Relaxed structures: Cu3NbO4

In Cu3NbO4, every Cu atom was replaced by Li or Ag. Each began in the structure of Cu3NbO4, and the atoms and the lattice relaxed within its symmetry.

Cu3NbO4 (I-42m), unstable to distortion according to a learned potential, relaxed in PBEsol (our DFT code):
{"group": "I-42m", "cell": {"a": 4.619, "c": 9.056}, "sites": [["Cu", "2a", 0, 0, 0], ["Cu", "4d", 0, 0.5, 0.25], ["Nb", "2b", 0, 0, 0.5], ["O", "8i", 0.237, 0.237, 0.6195]]}

Cu3NbO4 (I-42m), unstable to distortion according to a learned potential, relaxed in MS1 (VASP):
{"group": "I-42m", "cell": {"a": 4.68, "c": 9.119}, "sites": [["Cu", "2a", 0, 0, 0], ["Cu", "4d", 0, 0.5, 0.25], ["Nb", "2b", 0, 0, 0.5], ["O", "8i", 0.2336, 0.2336, 0.618]]}

Cu3NbO4 (I-42m), unstable to distortion according to a learned potential, relaxed in HSE06 (our DFT code):
{"group": "I-42m", "cell": {"a": 4.697, "c": 9.26}, "sites": [["Cu", "2a", 0, 0, 0], ["Cu", "4d", 0, 0.5, 0.25], ["Nb", "2b", 0, 0, 0.5], ["O", "8i", 0.2288, 0.2288, 0.6156]]}

Li3NbO4 (I-42m), relaxed in r2SCAN (our DFT code):
{"group": "I-42m", "cell": {"a": 4.509, "c": 8.907}, "sites": [["Li", "2a", 0, 0, 0], ["Li", "4d", 0, 0.5, 0.25], ["Nb", "2b", 0, 0, 0.5], ["O", "8i", 0.2377, 0.2377, 0.6199]]}

Li3NbO4 (I-42m), relaxed in MS1 (VASP):
{"group": "I-42m", "cell": {"a": 4.499, "c": 8.885}, "sites": [["Li", "2a", 0, 0, 0], ["Li", "4d", 0, 0.5, 0.25], ["Nb", "2b", 0, 0, 0.5], ["O", "8i", 0.2378, 0.2378, 0.62]]}

Li3NbO4 (I-42m), relaxed in HSE06 (our DFT code):
{"group": "I-42m", "cell": {"a": 4.516, "c": 8.923}, "sites": [["Li", "2a", 0, 0, 0], ["Li", "4d", 0, 0.5, 0.25], ["Nb", "2b", 0, 0, 0.5], ["O", "8i", 0.2358, 0.2358, 0.6191]]}

Ag3NbO4 (I-42m), unstable to distortion according to a learned potential, relaxed in r2SCAN (our DFT code):
{"group": "I-42m", "cell": {"a": 5.087, "c": 10.089}, "sites": [["Ag", "2a", 0, 0, 0], ["Ag", "4d", 0, 0.5, 0.25], ["Nb", "2b", 0, 0, 0.5], ["O", "8i", 0.2111, 0.2111, 0.6062]]}

Ag3NbO4 (I-42m), unstable to distortion according to a learned potential, relaxed in PBEsol (our DFT code):
{"group": "I-42m", "cell": {"a": 5.037, "c": 9.982}, "sites": [["Ag", "2a", 0, 0, 0], ["Ag", "4d", 0, 0.5, 0.25], ["Nb", "2b", 0, 0, 0.5], ["O", "8i", 0.2134, 0.2134, 0.6074]]}

Ag3NbO4 (I-42m), unstable to distortion according to a learned potential, relaxed in MS1 (VASP):
{"group": "I-42m", "cell": {"a": 5.121, "c": 10.148}, "sites": [["Ag", "2a", 0, 0, 0], ["Ag", "4d", 0, 0.5, 0.25], ["Nb", "2b", 0, 0, 0.5], ["O", "8i", 0.2095, 0.2095, 0.6056]]}

Ag3NbO4 (I-42m), unstable to distortion according to a learned potential, relaxed in HSE06 (our DFT code):
{"group": "I-42m", "cell": {"a": 5.13, "c": 10.155}, "sites": [["Ag", "2a", 0, 0, 0], ["Ag", "4d", 0, 0.5, 0.25], ["Nb", "2b", 0, 0, 0.5], ["O", "8i", 0.2079, 0.2079, 0.6049]]}
